Relaxed structures: In2AlN3

Biaxial strain was applied to In2AlN3 in the (001) plane. Positive strain is tensile. Indices refer to the conventional cell of the ordered crystal (Cmc21). The atoms and the rest of the lattice relaxed, so that the only stress is the imposed one.

In2AlN3 (Cmc21), +1% biaxial strain in the (001) plane, relaxed in PBE (Quantum ESPRESSO):
{"group": "Cmc2_1", "cell": {"a": 3.435, "b": 18.085, "c": 5.474}, "sites": [["Al", "4a", 0, 0.4482, 0.5017], ["In", "4a", 0, 0.1024, 0.503], ["In", "4a", 0, 0.2171, 0.0009], ["N", "4a", 0, 0.0987, 0.0978], ["N", "4a", 0, 0.2184, 0.605], ["N", "4a", 0, 0.4563, 0.1516]]}

In2AlN3 (Cmc21), +2% biaxial strain in the (001) plane, relaxed in PBE (Quantum ESPRESSO):
{"group": "Cmc2_1", "cell": {"a": 3.469, "b": 18.264, "c": 5.437}, "sites": [["Al", "4a", 0, 0.4484, 0.5017], ["In", "4a", 0, 0.1025, 0.5049], ["In", "4a", 0, 0.2171, 0.0037], ["N", "4a", 0, 0.0986, 0.0965], ["N", "4a", 0, 0.2185, 0.6038], ["N", "4a", 0, 0.4562, 0.1494]]}

In2AlN3 (Cmc21), +3% biaxial strain in the (001) plane, relaxed in PBE (Quantum ESPRESSO):
{"group": "Cmc2_1", "cell": {"a": 3.503, "b": 18.443, "c": 5.397}, "sites": [["Al", "4a", 0, 0.4486, 0.5019], ["In", "4a", 0, 0.1025, 0.507], ["In", "4a", 0, 0.2171, 0.0065], ["N", "4a", 0, 0.0985, 0.0951], ["N", "4a", 0, 0.2185, 0.6023], ["N", "4a", 0, 0.4562, 0.1473]]}

In2AlN3 (Cmc21), +3% biaxial strain in the (001) plane, other dimensions held, relaxed in PBE (Quantum ESPRESSO):
{"group": "Cmc2_1", "cell": {"a": 3.503, "b": 18.443, "c": 5.512}, "sites": [["Al", "4a", 0, 0.4487, 0.5011], ["In", "4a", 0, 0.1026, 0.5045], ["In", "4a", 0, 0.2173, 0.0023], ["N", "4a", 0, 0.0986, 0.0972], ["N", "4a", 0, 0.2187, 0.6052], ["N", "4a", 0, 0.4562, 0.1497]]}
